Orthorhombic Ta2W2CN3 from first principles

Ta2W2CN3 was modelled from V2W2CN3 (Pmm2; itself made from WN by substitution) by replacing V by Ta.

How was it computed?
We optimised the atoms and lattice with plane-wave PBEsol in VASP, keeping the symmetry. For comparison we relaxed it with the machine-learned potential MACE-MPA-0.

Computing times, on virtual CPUs of a shared server
Method | k-points | One run
PBEsol (VASP) | 12×13×4 | 2.8 min on 2 CPUs
rSCAN (VASP) | 12×13×4 | 2.5 min on 6 CPUs
MACE-MPA-0 | n/a | under 1 s on 1 CPU
One run is the wall time to compute the 8-atom cell from scratch, at fixed geometry with those k-points, plus any analysis of its bands, orbitals and charges, which differs between methods.

The density of states is a broadened average over interpolated bands, and can be 20% or more from the value at the Fermi level itself. The formation energy's elemental references include diamond-cubic C.

Where are the atoms?
{"space_group": "Pmm2 (No. 25)", "abc_angstrom": [2.866, 2.912, 10.053], "angles": [90, 90, 90], "sites": [["C", "1a", 0, 0, 0.586], ["N", "1a", 0, 0, 0.0816], ["N", "1b", 0, 0.5, 0.326], ["N", "1b", 0, 0.5, 0.8413], ["Ta", "1d", 0.5, 0.5, 0.4986], ["Ta", "1c", 0.5, 0, 0.7527], ["W", "1d", 0.5, 0.5, 0.0028], ["W", "1c", 0.5, 0, 0.2445]]}

What does the calculation predict?
Property | PBEsol | MACE-MPA-0
Formation energy (eV/atom) | −0.671 | −0.483
Volume per atom (Å³) | 10.49 | 10.53
Bulk modulus (GPa) | n/a | 387
Density of states at E_F (states/eV per atom) | 0.27 | n/a

It has no band gap in PBEsol, and the states at the Fermi level are mainly W d and Ta d.

What is known of its stability?
At 0 K, MACE-MPA-0 finds no imaginary vibration in a supercell of 32 atoms.